Hexagonal La2CdCuSi2 from first principles

La2CdCuSi2 was derived from La2AgCuSi2 (P-6m2) by replacing Ag by Cd.

How was it computed?
The geometry is from r2SCAN (our DFT code, 500 eV cutoff) under symmetry constraints. Values from the hybrid HSE06 (our DFT code) follow a separate relaxation.

Computing times, on virtual CPUs of a shared AMD EPYC server
Method | k-points | One run
r2SCAN (our DFT code) | 9×9×4 | 50 s on 1 CPU
r2SCAN+D4 (VASP) | 9×9×4 | not given
HSE06 (our DFT code) | 7×7×3 | 65 s on 2 CPUs
HSEsol+SOC (our DFT code) | 7×7×3 | 2.9 min on 8 CPUs
One run is the wall time to compute the 6-atom cell from scratch, at fixed geometry with those k-points, plus any analysis of its bands, orbitals and charges, which differs between methods.

The plasma energy is the unscreened one, from the bands' slopes on the Fermi surface, which was sampled on a fine grid of its own, and not on the k-mesh. It is not the plasmon's energy, which is shifted by transitions between bands. Among metals that have been measured, Drude fits to optical data mostly come within 10% of such values for simple and noble metals. They are up to about 40% lower for transition metals and their compounds, and lower still for strongly correlated ones. The mean over directions is a root mean square, and can be far from the value in any one direction: here the values in the basal plane and along c differ by a factor of up to 1.8. The product ρλ of resistivity and mean free path follows from the Fermi surface alone, which was sampled on a fine grid of its own, and not on the k-mesh. It assumes one mean free path λ for all electrons, and gives neither ρ nor λ by itself. The smaller it is, the less resistivity a thin film's or wire's surfaces add. As a guide to real films it is rough: among metals that have been measured, fits to resistivity against thickness match it for some, and are larger for most, at times tenfold. The mean over directions is a harmonic one, and can be far from the value in any one direction: here the values in the basal plane and along c differ by a factor of up to 2.2. HSE06 tends to make a metal's bands too wide and its moments too large, so a GGA is often nearer to measurement.

What does the calculation predict?
Formation energy (eV/atom): r2SCAN gives −0.596, HSE06 gives −0.605
Volume per atom (Å³): r2SCAN gives 23.38, HSE06 gives 23.26
Drude plasma energy (mean over directions), in eV: r2SCAN gives 2.48
Resistivity times mean free path, ρλ (mean over directions), in 10⁻¹⁶ Ω m²: r2SCAN gives 22.8

It has no band gap in r2SCAN. It has none in HSE06 or HSEsol+SOC either.

What is known of its stability?
At 0 K, r2SCAN finds no imaginary vibration in a supercell of 192 atoms, though the machine-learned potential MACE-MPA-0 finds a vibration that is very soft or unstable.

Where are the atoms?
The crystal is hexagonal (P-6m2). Its primitive cell in POSCAR format:
La2CdCuSi2
1.0
4.3428 0 0
-2.1714 3.761 0
0 0 8.5892
Si Cu Cd La
2 1 1 2
Direct
0.3333 0.6667 0.5
0.6667 0.3333 0
0.3333 0.6667 0
0.6667 0.3333 0.5
0 0 0.2337
0 0 0.7663